Relaxed structures: Pt3Al

In Pt3Al, one Al atom in 8 was replaced by Mn or Fe. All runs used one cell of 32 atoms, in which the atoms and the lattice relaxed.

Mn substituting for Al in Pt3Al (P4/mbm), 1 in 8, spin-polarized, relaxed in r2SCAN:
32
Lattice="-5.4696 5.4696 0 -5.4794 -5.4794 0 5.4745 0.0049 7.8954" pbc="T T T"
Pt -7.162 -1.057 0.025
Pt -9.261 1.042 0.025
Pt -2.718 -2.733 1.946
Pt -5.468 0.016 1.946
Pt -0.006 -0.021 1.946
Pt -2.756 2.729 1.946
Mn -5.477 -2.742 2.059
Al -8.212 -0.007 2.088
Al -2.737 -0.002 2.076
Al -5.472 2.732 2.078
Pt -1.304 -1.436 3.949
Pt -4.042 -1.307 3.949
Pt -1.432 1.302 3.949
Pt -4.171 1.431 3.949
Pt -1.433 -4.168 3.96
Pt 1.428 -1.306 3.96
Pt 1.323 1.417 3.975
Pt -1.318 4.058 3.975
Al -0.002 -2.737 5.814
Al -2.737 -0.002 5.832
Al 2.737 0.002 5.815
Al 0.002 2.737 5.8
Pt -2.744 -2.72 5.953
Pt -5.455 -0.009 5.953
Pt -0.02 0.004 5.953
Pt -2.731 2.715 5.953
Pt -1.069 -3.804 7.843
Pt 1.065 -1.67 7.843
Pt 3.78 -1.04 7.888
Pt 1.695 1.045 7.888
Pt -1.037 1.698 7.89
Pt 1.042 3.776 7.89

Mn substituting for Al in Pt3Al (P4/mbm), 1 in 8, spin-polarized, relaxed in PBEsol:
32
Lattice="-5.4442 5.4442 0 -5.459 -5.459 0 5.4516 0.0074 7.8412" pbc="T T T"
Pt -7.078 -1.11 0.017
Pt -9.277 1.088 0.017
Pt -6.538 1.628 0.002
Pt -4.358 3.808 0.002
Pt -2.724 -2.726 1.94
Pt -5.448 -0.002 1.94
Pt -0.003 -0.005 1.94
Pt -2.727 2.719 1.94
Mn -5.455 -2.733 2.02
Al -8.177 -0.011 2.045
Al -2.726 -0.004 2.039
Al -5.448 2.718 2.042
Pt -1.433 -4.156 3.928
Pt -1.297 -1.432 3.92
Pt -4.029 -1.307 3.914
Pt 1.426 -1.296 3.928
Pt -1.423 1.299 3.914
Pt -4.154 1.425 3.92
Pt 1.307 1.422 3.935
Pt -1.3 4.029 3.935
Al -0.004 -2.726 5.808
Al -2.726 -0.004 5.808
Al 2.726 0.004 5.798
Al 0.004 2.726 5.794
Pt -2.732 -2.717 5.904
Pt -5.439 -0.01 5.904
Pt -0.013 0.002 5.904
Pt -2.72 2.709 5.904
Pt -1.116 -3.839 7.814
Pt 1.109 -1.613 7.814
Pt 3.818 -1.088 7.836
Pt 1.634 1.096 7.836

Fe substituting for Al in Pt3Al (P4/mbm), 1 in 8, spin-polarized, relaxed in r2SCAN:
32
Lattice="-5.4674 5.4674 0 -5.4753 -5.4753 0 5.4713 0.0039 7.8826" pbc="T T T"
Pt -7.157 -1.056 0.009
Pt -9.257 1.044 0.009
Pt -6.514 1.687 0.009
Pt -4.425 3.776 0.009
Pt -2.746 -2.736 1.941
Pt -5.469 -0.013 1.941
Pt -0.002 0.009 1.941
Pt -2.725 2.732 1.941
Fe -5.473 -2.74 2.064
Al -8.207 -0.006 2.073
Al -2.736 -0.002 2.074
Al -5.469 2.732 2.08
Pt -1.435 -4.169 3.944
Pt -1.305 -1.432 3.937
Pt -4.046 -1.312 3.939
Pt 1.431 -1.302 3.944
Pt -1.425 1.308 3.939
Pt -4.166 1.428 3.937
Pt 1.308 1.429 3.949
Pt -1.304 4.042 3.949
Al -0.002 -2.736 5.805
Al -2.736 -0.002 5.813
Al 2.736 0.002 5.81
Al 0.002 2.736 5.81
Pt -2.74 -2.73 5.943
Pt -5.464 -0.006 5.943
Pt -0.007 0.003 5.943
Pt -2.731 2.726 5.943
Pt -1.059 -3.792 7.86
Pt 1.055 -1.679 7.86
Pt 3.781 -1.044 7.881
Pt 1.69 1.048 7.881

Fe substituting for Al in Pt3Al (P4/mbm), 1 in 8, spin-polarized, relaxed in PBEsol:
32
Lattice="-5.4453 5.4453 0 -5.4549 -5.4549 0 5.4501 0.0048 7.8361" pbc="T T T"
Pt -7.073 -1.109 0.011
Pt -9.277 1.095 0.011
Pt -6.541 1.627 0.009
Pt -4.355 3.813 0.009
Pt -2.74 -2.725 1.937
Pt -5.448 -0.017 1.937
Pt -0.002 0.012 1.937
Pt -2.711 2.72 1.937
Fe -5.453 -2.73 2.028
Al -8.175 -0.007 2.033
Al -2.725 -0.002 2.037
Al -5.448 2.72 2.04
Pt -1.44 -4.163 3.92
Pt -1.292 -1.436 3.914
Pt -4.025 -1.302 3.911
Pt 1.435 -1.288 3.92
Pt -1.425 1.297 3.911
Pt -4.158 1.431 3.914
Pt 1.292 1.436 3.92
Pt -1.287 4.014 3.92
Al -0.002 -2.725 5.802
Al -2.725 -0.002 5.805
Al 2.725 0.002 5.8
Al 0.002 2.725 5.803
Pt -2.729 -2.721 5.899
Pt -5.444 -0.007 5.899
Pt -0.007 0.002 5.899
Pt -2.721 2.716 5.899
Pt -1.107 -3.83 7.822
Pt 1.102 -1.62 7.822
Pt 3.818 -1.091 7.834
Pt 1.632 1.096 7.834
